Relaxed structures: LaLi2AlO4

In LaLi2AlO4 at 10 GPa, every Al atom was replaced by Ga or In. Each began in the structure of LaLi2AlO4, and the atoms and the lattice relaxed at 10 GPa within its symmetry.

LaLi2GaO4 (C2/m), at 10 GPa, relaxed in PBEsol (VASP):
{"group": "C2/m", "cell": {"a": 11.211, "b": 3.14, "c": 5.662, "beta": 115.76}, "sites": [["Ga", "2b", 0, 0.5, 0], ["La", "2c", 0, 0, 0.5], ["Li", "4i", 0.2118, 0, 0.3018], ["O", "4i", 0.1024, 0, 0.9488], ["O", "4i", 0.1274, 0.5, 0.3877]]}

LaLi2InO4 (C2/m), at 10 GPa, relaxed in PBEsol (VASP):
{"group": "C2/m", "cell": {"a": 9.546, "b": 3.242, "c": 5.903, "beta": 98.73}, "sites": [["In", "2b", 0, 0.5, 0], ["La", "2c", 0, 0, 0.5], ["Li", "4i", 0.2368, 0, 0.1938], ["O", "4i", 0.1267, 0, 0.8856], ["O", "4i", 0.1318, 0.5, 0.3337]]}
